Relaxed structures: Ba3Pt7Sn2

One point defect at a time was put into Ba3Pt7Sn2: Sn vacancy; Ba vacancy (20-fold site); Pt vacancy (6-fold site). The perfect cell has 36 atoms. Its lattice was held, and the atoms relaxed.

Ba3Pt7Sn2 (C2/m), relaxed in r2SCAN:
{"group": "C2/m", "cell": {"a": 10.15, "b": 5.86, "c": 9.441, "beta": 111.0}, "sites": [["Ba", "2a", 0, 0, 0], ["Ba", "4i", 0.1422, 0, 0.4274], ["Pt", "2d", 0, 0.5, 0.5], ["Pt", "4i", 0.0736, 0.5, 0.2393], ["Pt", "8j", 0.1675, 0.259, 0.7605], ["Sn", "4i", 0.1708, 0.5, 0.0121]]}

Ba3Pt7Sn2 (C2/m), relaxed in PBEsol:
{"group": "C2/m", "cell": {"a": 9.994, "b": 5.77, "c": 9.394, "beta": 110.77}, "sites": [["Ba", "2a", 0, 0, 0], ["Ba", "4i", 0.1419, 0, 0.4263], ["Pt", "2d", 0, 0.5, 0.5], ["Pt", "4i", 0.0763, 0.5, 0.2422], ["Pt", "8j", 0.1674, 0.2564, 0.7577], ["Sn", "4i", 0.1697, 0.5, 0.0089]]}

A neutral Sn vacancy in Ba3Pt7Sn2 (C2/m), 36-atom cell, relaxed in r2SCAN:
35
Lattice="-2.9301 -1.6917 -8.8138 0 10.1502 0 8.7903 -5.0751 0" pbc="T T T"
Sn -0.007 0.042 -8.711
Sn 5.835 -0.015 -8.712
Sn 2.963 5.048 -8.711
Pt 4.46 -4.221 -6.708
Pt 0.001 -1.783 -6.702
Pt 5.831 -1.752 -6.707
Pt -1.518 0.903 -6.704
Pt 1.504 0.898 -6.708
Pt 4.328 0.851 -6.707
Pt 2.953 3.309 -6.704
Pt -1.382 5.969 -6.701
Pt 1.386 5.968 -6.702
Ba 2.93 -1.692 -5.115
Ba 0 3.38 -5.063
Ba 5.857 3.385 -5.063
Pt 5.874 -3.387 -4.387
Pt 2.934 1.705 -4.387
Pt -0.023 6.753 -4.419
Ba 0.01 -0.015 -3.753
Ba 5.863 0.002 -3.754
Ba 2.922 5.091 -3.753
Pt 7.251 -2.573 -2.096
Pt 4.331 -2.499 -2.089
Pt 2.931 -0.075 -2.089
Pt 1.519 2.491 -2.103
Pt 4.328 2.491 -2.096
Pt 7.411 2.516 -2.105
Pt 5.847 5.145 -2.103
Pt 0.024 5.16 -2.105
Pt 1.546 7.659 -2.1
Sn -0.004 3.39 -0.114
Sn 5.864 3.376 -0.114
Ba 0.242 -0.137 -0.013
Ba 5.611 -0.144 -0.034
Ba 2.932 5.353 -0.013

A neutral Sn vacancy in Ba3Pt7Sn2 (C2/m), 36-atom cell, relaxed in PBEsol:
35
Lattice="-2.8851 -1.6657 -8.7835 0 9.9943 0 8.6553 -4.9972 0" pbc="T T T"
Sn 5.735 -0.02 -8.714
Sn -0.006 0.05 -8.712
Sn 2.926 4.967 -8.712
Pt 4.369 -4.157 -6.655
Pt 0.003 -1.738 -6.663
Pt 5.749 -1.707 -6.655
Pt 4.281 0.835 -6.655
Pt -1.481 0.871 -6.652
Pt 1.47 0.865 -6.655
Pt 2.899 3.279 -6.652
Pt -1.373 5.87 -6.664
Pt 1.382 5.869 -6.663
Ba 2.886 -1.665 -5.09
Ba 0 3.329 -5.054
Ba 5.768 3.332 -5.054
Pt 5.775 -3.331 -4.37
Pt 2.888 1.669 -4.37
Pt -0.012 6.656 -4.407
Ba 0.008 -0.013 -3.733
Ba 5.773 0.002 -3.736
Ba 2.878 5.011 -3.733
Pt 4.27 -2.465 -2.099
Pt 7.164 -2.52 -2.12
Pt 2.885 -0.067 -2.099
Pt 1.478 2.47 -2.123
Pt 4.284 2.467 -2.12
Pt 7.268 2.483 -2.132
Pt 5.764 5.042 -2.123
Pt 0.014 5.053 -2.132
Pt 1.509 7.534 -2.11
Sn -0.004 3.339 -0.079
Sn 5.775 3.324 -0.079
Ba 0.24 -0.136 -0.006
Ba 5.525 -0.142 -0.024
Ba 2.887 5.273 -0.006

A neutral Ba vacancy (20-fold site) in Ba3Pt7Sn2 (C2/m), 36-atom cell, relaxed in r2SCAN:
{"group": "C2/m", "cell": {"a": 10.15, "b": 17.581, "c": 9.441, "beta": 111.0}, "sites": [["Ba", "4g", 0, 0.3327, 0], ["Ba", "4i", 0.1243, 0, 0.3827], ["Ba", "8j", 0.145, 0.3354, 0.43], ["Pt", "2d", 0, 0.5, 0.5], ["Pt", "4h", 0, 0.1706, 0.5], ["Pt", "4i", 0.0793, 0.5, 0.2365], ["Pt", "8j", 0.0721, 0.1732, 0.2405], ["Pt", "8j", 0.1564, 0.4184, 0.7604], ["Pt", "8j", 0.1724, 0.2499, 0.7687], ["Pt", "8j", 0.1737, 0.0899, 0.755], ["Sn", "4i", 0.1867, 0.5, 0.0136], ["Sn", "8j", 0.1617, 0.1572, 0.0101]]}

A neutral Ba vacancy (20-fold site) in Ba3Pt7Sn2 (C2/m), 36-atom cell, relaxed in PBEsol:
{"group": "C2/m", "cell": {"a": 9.994, "b": 17.311, "c": 9.394, "beta": 110.77}, "sites": [["Ba", "4g", 0, 0.3326, 0], ["Ba", "4i", 0.1288, 0, 0.3923], ["Ba", "8j", 0.1435, 0.3347, 0.4272], ["Pt", "2d", 0, 0.5, 0.5], ["Pt", "4h", 0, 0.1698, 0.5], ["Pt", "4i", 0.0786, 0.5, 0.238], ["Pt", "8j", 0.0767, 0.1714, 0.2441], ["Pt", "8j", 0.1595, 0.4173, 0.7566], ["Pt", "8j", 0.1713, 0.2495, 0.7662], ["Pt", "8j", 0.1719, 0.0874, 0.752], ["Sn", "4i", 0.1842, 0.5, 0.0093], ["Sn", "8j", 0.1607, 0.1575, 0.0062]]}

A neutral Pt vacancy (6-fold site) in Ba3Pt7Sn2 (C2/m), 36-atom cell, relaxed in r2SCAN:
{"group": "C2/m", "cell": {"a": 10.15, "b": 17.581, "c": 9.441, "beta": 111.0}, "sites": [["Ba", "2a", 0, 0, 0], ["Ba", "4g", 0, 0.3344, 0], ["Ba", "4i", 0.1433, 0, 0.4273], ["Ba", "8j", 0.1415, 0.3342, 0.4265], ["Pt", "4h", 0, 0.1661, 0.5], ["Pt", "4i", 0.0677, 0.5, 0.2348], ["Pt", "8j", 0.0768, 0.1678, 0.2412], ["Pt", "8j", 0.1653, 0.2492, 0.7582], ["Pt", "8j", 0.1658, 0.0882, 0.7607], ["Pt", "8j", 0.171, 0.4201, 0.7654], ["Sn", "4i", 0.1744, 0.5, 0.0178], ["Sn", "8j", 0.1688, 0.1679, 0.0092]]}

A neutral Pt vacancy (6-fold site) in Ba3Pt7Sn2 (C2/m), 36-atom cell, relaxed in PBEsol:
{"group": "C2/m", "cell": {"a": 9.994, "b": 17.311, "c": 9.394, "beta": 110.77}, "sites": [["Ba", "2a", 0, 0, 0], ["Ba", "4g", 0, 0.3341, 0], ["Ba", "4i", 0.1434, 0, 0.426], ["Ba", "8j", 0.141, 0.3344, 0.4255], ["Pt", "4h", 0, 0.1659, 0.5], ["Pt", "4i", 0.072, 0.5, 0.2385], ["Pt", "8j", 0.0789, 0.1676, 0.2439], ["Pt", "8j", 0.1656, 0.2495, 0.7554], ["Pt", "8j", 0.1662, 0.0867, 0.7578], ["Pt", "8j", 0.1698, 0.4192, 0.7621], ["Sn", "4i", 0.1721, 0.5, 0.0129], ["Sn", "8j", 0.1681, 0.1676, 0.0066]]}
